Relaxed structures: GaP

In GaP, a fraction x of the Ga atoms was replaced by In. Every composition used one cell of 8 atoms with 4 of these sites, and the atoms and the lattice relaxed.

GaP (P42/mnm), relaxed in optB88-vdW (VASP):
{"group": "P4_2/mnm", "cell": {"a": 6.711, "c": 3.893}, "sites": [["Ga", "4f", 0.1764, 0.1764, 0], ["P", "4g", 0.1826, 0.8174, 0]]}

GaP (P42/mnm), relaxed in r2SCAN+D3(BJ)-ATM (our DFT code):
{"group": "P4_2/mnm", "cell": {"a": 6.629, "c": 3.848}, "sites": [["Ga", "4f", 0.1757, 0.1757, 0], ["P", "4g", 0.1834, 0.8166, 0]]}

InGa3P4 (Amm2), relaxed in r2SCAN (our DFT code):
{"group": "Amm2", "cell": {"a": 3.932, "b": 9.517, "c": 9.732}, "sites": [["Ga", "2a", 0, 0, 0.8221], ["Ga", "4e", 0.5, 0.1749, 0.5026], ["In", "2a", 0, 0, 0.1768], ["P", "2b", 0.5, 0, 0.3314], ["P", "2b", 0.5, 0, 0.6842], ["P", "4d", 0, 0.1882, 0.9902]]}

InGa3P4 (Amm2), relaxed in PBEsol (our DFT code):
{"group": "Amm2", "cell": {"a": 3.92, "b": 9.494, "c": 9.705}, "sites": [["Ga", "2a", 0, 0, 0.8217], ["Ga", "4e", 0.5, 0.1755, 0.5028], ["In", "2a", 0, 0, 0.177], ["P", "2b", 0.5, 0, 0.3317], ["P", "2b", 0.5, 0, 0.6835], ["P", "4d", 0, 0.1875, 0.9902]]}

InGa3P4 (Amm2), relaxed in optB88-vdW (VASP):
{"group": "Amm2", "cell": {"a": 3.967, "b": 9.592, "c": 9.812}, "sites": [["Ga", "2a", 0, 0, 0.8214], ["Ga", "4e", 0.5, 0.1756, 0.5026], ["In", "2a", 0, 0, 0.1775], ["P", "2b", 0.5, 0, 0.3317], ["P", "2b", 0.5, 0, 0.6837], ["P", "4d", 0, 0.1876, 0.9903]]}

InGa3P4 (Amm2), relaxed in r2SCAN+D3(BJ)-ATM (our DFT code):
{"group": "Amm2", "cell": {"a": 3.921, "b": 9.477, "c": 9.693}, "sites": [["Ga", "2a", 0, 0, 0.8221], ["Ga", "4e", 0.5, 0.175, 0.5028], ["In", "2a", 0, 0, 0.1767], ["P", "2b", 0.5, 0, 0.3312], ["P", "2b", 0.5, 0, 0.6844], ["P", "4d", 0, 0.1885, 0.99]]}

InGaP2 (Cmmm), relaxed in r2SCAN (our DFT code):
{"group": "Cmmm", "cell": {"a": 9.599, "b": 10.057, "c": 4.006}, "sites": [["Ga", "4h", 0.173, 0.5, 0.5], ["In", "4i", 0, 0.1792, 0], ["P", "4g", 0.1933, 0, 0], ["P", "4j", 0, 0.3294, 0.5]]}

InGaP2 (Cmmm), relaxed in PBEsol (our DFT code):
{"group": "Cmmm", "cell": {"a": 9.57, "b": 10.024, "c": 3.99}, "sites": [["Ga", "4h", 0.1738, 0.5, 0.5], ["In", "4i", 0, 0.1794, 0], ["P", "4g", 0.1923, 0, 0], ["P", "4j", 0, 0.3299, 0.5]]}

InGaP2 (Cmmm), relaxed in optB88-vdW (VASP):
{"group": "Cmmm", "cell": {"a": 9.668, "b": 10.141, "c": 4.041}, "sites": [["Ga", "4h", 0.1739, 0.5, 0.5], ["In", "4i", 0, 0.1799, 0], ["P", "4g", 0.1925, 0, 0], ["P", "4j", 0, 0.3298, 0.5]]}

InGaP2 (Cmmm), relaxed in r2SCAN+D3(BJ)-ATM (our DFT code):
{"group": "Cmmm", "cell": {"a": 9.555, "b": 10.02, "c": 3.995}, "sites": [["Ga", "4h", 0.1731, 0.5, 0.5], ["In", "4i", 0, 0.1791, 0], ["P", "4g", 0.1935, 0, 0], ["P", "4j", 0, 0.3292, 0.5]]}

InGaP2 (Cmmm), relaxed in LDA (CP2K):
{"group": "Cmmm", "cell": {"a": 9.503, "b": 9.962, "c": 3.964}, "sites": [["Ga", "4h", 0.1741, 0.5, 0.5], ["In", "4i", 0, 0.1797, 0], ["P", "4g", 0.1921, 0, 0], ["P", "4j", 0, 0.3302, 0.5]]}

In3GaP4 (Amm2), relaxed in r2SCAN (our DFT code):
{"group": "Amm2", "cell": {"a": 4.098, "b": 10.124, "c": 9.887}, "sites": [["Ga", "2b", 0.5, 0, 0.6753], ["In", "2b", 0.5, 0, 0.325], ["In", "4d", 0, 0.1789, 0.9966], ["P", "2a", 0, 0, 0.1796], ["P", "2a", 0, 0, 0.8054], ["P", "4e", 0.5, 0.1762, 0.5108]]}

In3GaP4 (Amm2), relaxed in PBEsol (our DFT code):
{"group": "Amm2", "cell": {"a": 4.079, "b": 10.089, "c": 9.851}, "sites": [["Ga", "2b", 0.5, 0, 0.676], ["In", "2b", 0.5, 0, 0.3245], ["In", "4d", 0, 0.1793, 0.9965], ["P", "2a", 0, 0, 0.1787], ["P", "2a", 0, 0, 0.8064], ["P", "4e", 0.5, 0.1756, 0.5107]]}

In3GaP4 (Amm2), relaxed in optB88-vdW (VASP):
{"group": "Amm2", "cell": {"a": 4.134, "b": 10.206, "c": 9.961}, "sites": [["Ga", "2b", 0.5, 0, 0.6762], ["In", "2b", 0.5, 0, 0.3242], ["In", "4d", 0, 0.1796, 0.9966], ["P", "2a", 0, 0, 0.1789], ["P", "2a", 0, 0, 0.8061], ["P", "4e", 0.5, 0.1757, 0.5107]]}

In3GaP4 (Amm2), relaxed in r2SCAN+D3(BJ)-ATM (our DFT code):
{"group": "Amm2", "cell": {"a": 4.088, "b": 10.083, "c": 9.842}, "sites": [["Ga", "2b", 0.5, 0, 0.6754], ["In", "2b", 0.5, 0, 0.325], ["In", "4d", 0, 0.1789, 0.9964], ["P", "2a", 0, 0, 0.1798], ["P", "2a", 0, 0, 0.805], ["P", "4e", 0.5, 0.1766, 0.511]]}

InP (P42/mnm), relaxed in optB88-vdW (VASP):
{"group": "P4_2/mnm", "cell": {"a": 7.258, "c": 4.222}, "sites": [["In", "4f", 0.1786, 0.1786, 0], ["P", "4g", 0.1808, 0.8192, 0]]}
